Relaxed structures: WP

Films of WP with (001) faces were cut to different thicknesses. Each has the bulk's composition, and bare surfaces. The in-plane lattice was held at the bulk's, and all atoms relaxed.

The (001) surface of WP (Pnma), 6.2 Å film, relaxed in PBEsol (VASP):
8
Lattice="5.6908 0 0 0 3.2292 0 0 0 18.4171" pbc="T T F"
P 1.144 0.807 6.572
W 2.827 2.422 7.354
W 5.628 2.422 8.02
P 3.876 0.807 8.85
P 1.814 2.422 9.567
W 0.063 0.807 10.397
W 2.863 0.807 11.063
P 4.547 2.422 11.846

The (001) surface of WP (Pnma), 9.3 Å film, relaxed in PBEsol (VASP):
12
Lattice="5.6908 0 0 0 3.2292 0 0 0 21.5298" pbc="T T F"
P 1.114 0.807 6.543
W 2.814 2.422 7.386
W 5.593 2.422 7.971
P 3.833 0.807 8.853
P 1.782 2.422 9.605
W 0.051 0.807 10.33
W 2.896 0.807 11.2
P 4.627 2.422 11.924
P 0.987 0.807 12.677
W 2.747 2.422 13.559
W 5.659 2.422 14.144
P 3.96 0.807 14.987

The (001) surface of WP (Pnma), 12.5 Å film, relaxed in PBEsol (VASP):
16
Lattice="5.6908 0 0 0 3.2292 0 0 0 24.6425" pbc="T T F"
P 1.166 0.807 6.554
W 2.869 2.422 7.379
W 5.643 2.422 7.983
P 3.889 0.807 8.848
P 1.822 2.422 9.589
W 0.095 0.807 10.355
W 2.925 0.807 11.164
P 4.662 2.422 11.903
P 1.029 0.807 12.739
W 2.765 2.422 13.478
W 5.596 2.422 14.287
P 3.868 0.807 15.053
P 1.802 2.422 15.795
W 0.048 0.807 16.659
W 2.821 0.807 17.263
P 4.525 2.422 18.088
